Relaxed structures: GaTe

In GaTe, one Ga atom in 18 (site 1 of 3) was replaced by Ni or Hg. All runs used one cell of 36 atoms, in which the atoms and the lattice relaxed.

GaTe (C2/m), relaxed in r2SCAN+D4:
{"group": "C2/m", "cell": {"a": 17.821, "b": 4.088, "c": 10.64, "beta": 106.31}, "sites": [["Ga", "4i", 0.0628, 0, 0.0827], ["Ga", "4i", 0.1384, 0.5, 0.4159], ["Ga", "4i", 0.2386, 0.5, 0.3023], ["Te", "4i", 0.0422, 0, 0.3235], ["Te", "4i", 0.1535, 0.5, 0.0533], ["Te", "4i", 0.1625, 0.5, 0.6726]]}

Ni substituting for Ga (site 1 of 3) in GaTe (C2/m), 1 in 18, spin-polarized, relaxed in r2SCAN+D3(BJ):
36
Lattice="-2.9494 0 10.2087 -8.8215 -6.1121 0.2551 8.8215 -6.1121 -0.2551" pbc="T T T"
Te 2.412 -10.089 0.34
Te 2.412 -6.209 0.34
Te 2.607 -2.037 0.449
Ga 0.901 -4.068 0.798
Ni 0.947 -8.149 1.113
Ga -7.92 -6.119 1.053
Ga 3.232 -6.158 2.886
Ga -5.59 -4.029 3.141
Ga -5.495 -8.149 3.242
Te -0.236 -4.056 3.222
Te 4.951 -4.117 3.195
Te -0.449 -8.149 3.269
Te -3.87 -6.07 3.45
Te -3.844 -2.037 3.392
Te -9.058 -6.13 3.477
Ga 1.13 -10.136 4.102
Ga 1.13 -6.163 4.102
Ga 1.217 -2.037 4.172
Ga -4.177 -2.037 6.001
Ga -4.112 -10.173 6.077
Ga -4.112 -6.126 6.077
Te 0.904 -10.221 6.742
Te 0.904 -6.078 6.742
Te 6.108 -6.139 6.698
Te 0.892 -2.037 6.79
Ga 2.54 -8.149 6.943
Te -2.615 -8.149 7
Te -2.713 -4.048 6.953
Ga 2.61 -4.047 7.021
Ga -6.212 -6.14 7.276
Ga 5.001 -6.16 9.138
Ga -3.821 -4.026 9.394
Ga -3.604 -8.149 9.531
Te -5.555 -2.037 9.739
Te -5.39 -10.163 9.818
Te -5.39 -6.136 9.818

Ni substituting for Ga (site 1 of 3) in GaTe (C2/m), 1 in 18, spin-polarized, relaxed in rVV10:
36
Lattice="-2.6844 0 10.3104 -8.6817 -6.2681 0.069 8.6817 -6.2681 -0.069" pbc="T T T"
Te 2.484 -10.335 0.346
Te 2.484 -6.379 0.346
Te 2.654 -2.089 0.455
Ga 0.927 -4.193 0.805
Ga -7.755 -6.254 0.874
Ni 1.029 -8.357 1.101
Ga 3.297 -6.306 2.954
Ga -5.384 -4.141 3.023
Ga -5.303 -8.357 3.122
Te -0.378 -8.357 3.253
Te -0.24 -4.165 3.298
Te -3.625 -2.089 3.342
Te -3.649 -10.479 3.396
Te -8.921 -6.281 3.367
Te -3.649 -6.236 3.396
Ga 1.151 -10.397 4.207
Ga 1.151 -6.318 4.207
Ga 1.224 -2.089 4.272
Ga -3.929 -2.089 6.012
Ga -3.869 -10.422 6.081
Ga -3.869 -6.293 6.081
Te 0.944 -10.479 6.904
Te 6.226 -6.288 6.913
Te 0.944 -6.236 6.904
Te 0.926 -2.089 6.95
Te -2.355 -8.357 7.017
Te -2.456 -4.159 6.983
Ga 2.604 -8.357 7.164
Ga 2.669 -4.149 7.242
Ga -6.012 -6.297 7.311
Ga 5.084 -6.3 9.423
Ga -3.597 -4.147 9.492
Ga -3.327 -8.357 9.685
Te -5.354 -2.089 9.836
Te -5.222 -10.426 9.913
Te -5.222 -6.289 9.913

Hg substituting for Ga (site 1 of 3) in GaTe (C2/m), 1 in 18, spin-polarized, relaxed in r2SCAN+D3(BJ):
36
Lattice="-2.6977 0 10.2744 -8.7433 -6.1677 0.061 8.7433 -6.1677 -0.061" pbc="T T T"
Te 2.708 -6.06 0.482
Te -6.035 -4.22 0.543
Te 2.569 -2.056 0.522
Hg 0.858 -8.224 0.835
Ga 0.933 -4.139 0.832
Ga -7.811 -6.141 0.894
Ga 3.341 -6.173 3.026
Ga -5.372 -8.224 3.116
Ga -5.402 -4.107 3.087
Te -0.157 -4.12 3.307
Te -3.719 -10.288 3.415
Te -8.901 -6.159 3.368
Te -3.719 -6.159 3.415
Te -3.718 -2.056 3.396
Te -0.297 -8.224 3.495
Ga 1.233 -10.237 4.244
Ga 1.233 -6.21 4.244
Ga 1.259 -2.056 4.241
Ga -3.963 -10.276 6.032
Ga -3.963 -6.172 6.032
Ga -3.962 -2.056 6.022
Te 1.015 -10.282 6.884
Te -2.528 -8.224 6.939
Te 1.015 -6.166 6.884
Te 6.215 -6.165 6.89
Te 1.004 -2.056 6.874
Te -2.528 -4.114 6.951
Ga 2.682 -8.224 7.168
Ga -6.072 -6.163 7.218
Ga 2.671 -4.117 7.157
Ga -3.668 -8.224 9.381
Ga 5.186 -6.154 9.388
Ga -3.557 -4.126 9.449
Te -5.304 -10.3 9.754
Te -5.304 -6.147 9.754
Te -5.244 -2.056 9.76

Hg substituting for Ga (site 1 of 3) in GaTe (C2/m), 1 in 18, spin-polarized, relaxed in rVV10:
36
Lattice="-2.5204 0 10.3657 -8.7083 -6.3192 -0.0801 8.7083 -6.3192 0.0801" pbc="T T T"
Te -5.939 -4.332 0.396
Te 2.769 -6.199 0.476
Te 2.627 -2.106 0.521
Ga -7.758 -6.296 0.766
Ga 0.95 -4.236 0.846
Hg 0.907 -8.426 0.855
Ga -5.268 -8.426 3.035
Ga -5.296 -4.209 3
Ga 3.413 -6.323 3.08
Te -8.871 -6.311 3.302
Te -3.579 -2.106 3.331
Te -3.582 -10.54 3.355
Te -3.582 -6.311 3.355
Te -0.163 -4.221 3.382
Te -0.294 -8.426 3.558
Ga 1.26 -10.489 4.333
Ga 1.26 -6.362 4.333
Ga 1.284 -2.106 4.337
Ga -3.814 -10.524 6.033
Ga -3.814 -6.327 6.033
Ga -3.812 -2.106 6.02
Te -2.344 -8.426 6.948
Te 1.054 -10.535 7.033
Te 1.054 -6.317 7.033
Te 6.358 -6.315 7.048
Te -2.35 -4.217 6.968
Te 1.04 -2.106 7.031
Ga 2.753 -8.426 7.341
Ga -5.965 -6.315 7.257
Ga 2.743 -4.217 7.338
Ga -3.496 -8.426 9.463
Ga -3.409 -4.227 9.528
Ga 5.299 -6.305 9.608
Te -5.187 -10.55 9.852
Te -5.187 -6.301 9.852
Te -5.133 -2.106 9.852

Hg substituting for Ga (site 1 of 3) in GaTe (C2/m), 1 in 18, spin-polarized, relaxed in r2SCAN+D4:
36
Lattice="-2.7309 0 10.3053 -8.7768 -6.1725 0.0807 8.7768 -6.1725 -0.0807" pbc="T T T"
Te 2.71 -6.063 0.486
Te 2.57 -2.058 0.526
Te -6.067 -4.225 0.567
Hg 0.86 -8.23 0.836
Ga 0.932 -4.142 0.834
Ga -7.844 -6.146 0.915
Ga 3.342 -6.177 3.031
Ga -5.405 -8.23 3.14
Ga -5.435 -4.11 3.112
Te -0.158 -4.123 3.31
Te -3.751 -10.296 3.441
Te -8.935 -6.164 3.391
Te -3.751 -6.164 3.441
Te -3.75 -2.058 3.421
Te -0.297 -8.23 3.498
Ga 1.231 -10.245 4.248
Ga 1.231 -6.215 4.248
Ga 1.257 -2.058 4.245
Ga -3.994 -2.058 6.049
Ga -3.996 -10.284 6.059
Ga -3.996 -6.176 6.059
Te 1.014 -10.29 6.89
Te 1.014 -6.171 6.89
Te 6.216 -6.17 6.898
Te 1.002 -2.058 6.88
Te -2.561 -8.23 6.967
Te -2.561 -4.118 6.978
Ga 2.681 -8.23 7.174
Ga -6.107 -6.167 7.244
Ga 2.67 -4.12 7.164
Ga -3.7 -8.23 9.411
Ga 5.187 -6.159 9.398
Ga -3.59 -4.128 9.478
Te -5.338 -10.308 9.781
Te -5.338 -6.152 9.781
Te -5.278 -2.058 9.787
